Orthorhombic NiB2C2 from first principles

The starting structure is that of FeB4 (Pnnm), with Fe replaced by Ni, and the B on one of its sites replaced by C.

VASP relaxed the atoms and the lattice in PBE, with PBE PAW potentials (B, C, Ni_pv), a 520 eV cutoff, Gaussian smearing of 0.1 eV and 4×6×10 k-points along the computed cell's own vectors. The spins are collinear and spin–orbit coupling is left out, so no moment has an orbital part. An atom's moment is the part within a sphere round it, so the atoms' moments needn't add up to the cell's. In a test, a search of spin orders like the one below ended with antiparallel spins for three in four known antiferromagnets, and with parallel ones for seven in eight ferromagnets.

Computing times, on virtual CPUs of a shared Intel Xeon server
Method | k-points | Work | Runs | Total CPU time
PBE (VASP) | 4×6×10 | 1 cell of 10 atoms, relaxed | 7 | 84 min
A total includes any relaxation, mostly from another method's geometry, and further runs for band edges, spin states, other properties or references, whose cells and meshes can differ.

The atoms moved far, or the cell changed much in shape, as it relaxed. So its bonds may not be those of the starting structure. The PBE formation energy is against the pure elements, each relaxed by the same method, and has no fitted corrections. In a test on known compounds, such values lay typically 0.05 eV per atom from measured enthalpies, and over 0.18 in one case of ten.

The crystal is orthorhombic, Pnnm (No. 58), with a = 4.689 Å, b = 6.472 Å, c = 2.724 Å. These and the sites are of the conventional cell, and the computed one has 10 atoms.

Element | Site | Position | Spin moment in PBE (μB)
B | 4g | 0.3562, 0.2680, 0 | 0.00
C | 4g | 0.6861, 0.2465, 0 | 0.00
Ni | 2c | 0, 1/2, 0 | 0.00

Property | Method and value
Net spin moment of the 10-atom cell | PBE gives 0.00 μB
Formation energy | PBE gives 0.177 eV/atom
Volume | PBE gives 8.27 Å³ per atom

In PBE the state given has no atom with a moment of 0.1 μB or more, and no gap or one of under 0.1 eV. Its spins started with sizes of 1.5 μB on Ni. The crystal was first relaxed from a start with parallel spins, and two other patterns of signs were then tried at that geometry. The first state is the one given. The nearest other had no atom with a moment of 0.1 μB or more, with a net moment of 0.00 μB for this cell, and lay within 1 meV per atom of Ni of it, above or below. So small a difference leaves the true order open. The relaxation kept the symmetry of the atoms and their starting spins. Any distortions of under 0.02 Å were then averaged out.

As the formation energy is positive, the crystal is unstable against its elements in this method.